Mn4NiIn5 (P4/mmm)

Mn4NiIn5 was derived from Mn4CoAl5 (P4/mmm) by replacing Co by Ni, then replacing Al by In.

Method
Structure relaxed by r2SCAN in the program VASP. Also run on that structure: v2-sregTM (VASP). Relaxed separately: PBEsol (VASP) and the machine-learned potential PET-OMat-S.

Computing times, on virtual CPUs of a shared Intel Xeon server
Method | k-points | One run
r2SCAN (VASP) | 12×12×2 | not given
PBEsol (VASP) | 12×12×2 | not given
v2-sregTM (VASP) | 12×12×2 | not given
LAK (VASP) | 12×12×2 | not given
PET-OMat-S | n/a | under 1 s on 1 CPU
PBEsol+DMFT (w2dynamics) | 12×12×2 | 9.7 min on 16 CPUs
One run is the wall time to compute the 10-atom cell from scratch, at fixed geometry with those k-points, plus any analysis of its bands, orbitals and charges, which differs between methods. DMFT's k-points and times are for primitive cells, which can have fewer atoms, and one run covers its bands and all the iterations of its loop.

r2SCAN tends to overstate a metal's moments. The formation energy's elemental references include antiferromagnetic fcc Mn. Optical values are for the mean permittivity over polarisations, from direct transitions, broadened by 0.1 eV or more, and lack excitons, local fields and phonons. They have a k-mesh of their own (16×16×4), which can leave them a few per cent off. Free electrons have Gaussian fillings of 0.2 eV here, and an assumed damping of 0.1 eV. In tests on known metals, the reflectance of orange or red light was typically 5 points off, but up to 30 in coloured ones such as copper and gold. In tests on known crystals, the index and extinction at 193 nm were typically 0.1 off, and at times 0.6. v2-sregTM is a simplified and regularised form of Tao and Mo's meta-GGA. The density of states is a broadened average over interpolated bands, and can be 20% or more from the value at the Fermi level itself. The spins were started parallel, and another order may lie lower.

Properties
Formation energy (eV/atom): r2SCAN gives −0.025, PBEsol gives 0.159, PET-OMat-S gives 0.133
Spin moment per atom (μB): r2SCAN gives 1.50, PBEsol gives 1.14, v2-sregTM gives 1.36
Volume per atom (Å³): r2SCAN gives 17.89, PBEsol gives 16.13, PET-OMat-S gives 17.11
Reflectance at 589 nm (%): r2SCAN gives 55.6, PBEsol gives 51.4
Refractive index at 589 nm: r2SCAN gives 2.47, PBEsol gives 2.59
Extinction coefficient at 193 nm: r2SCAN gives 2.35, PBEsol gives 2.56
Bulk modulus (GPa): PET-OMat-S gives 68
Density of states at E_F (states/eV per atom): r2SCAN gives 0.58, PBEsol gives 0.67, v2-sregTM gives 0.67

It has no band gap in r2SCAN, and the states at the Fermi level are mainly Mn d. Dynamical mean-field theory (PBEsol+DMFT in w2dynamics; U = 6 eV and J = 0.76 eV on Mn d; U = 8.5 eV and J = 0.93 eV on Ni d) describes the paramagnet at 600 K. Such results depend on U and J. The paramagnet is a bad metal, in which d electrons of Mn scatter too strongly to form quasiparticles, so it has no mass enhancement. It has unscreened d moments of up to 3.6 μB.

Stability
At 0 K, PET-OMat-S finds no imaginary vibration in a supercell of 40 atoms.

Structure
The crystal is tetragonal (P4/mmm). Its primitive cell in fractional coordinates:
a, b, c = 3.045, 3.045, 19.288 Å; α, β, γ = 90°, 90°, 90°
In 0.5 0.5 0.5
In 0.5 0.5 0.0844
In 0.5 0.5 0.9156
In 0.5 0.5 0.2896
In 0.5 0.5 0.7104
Mn 0 0 0.1854
Mn 0 0 0.8146
Mn 0 0 0.394
Mn 0 0 0.606
Ni 0 0 0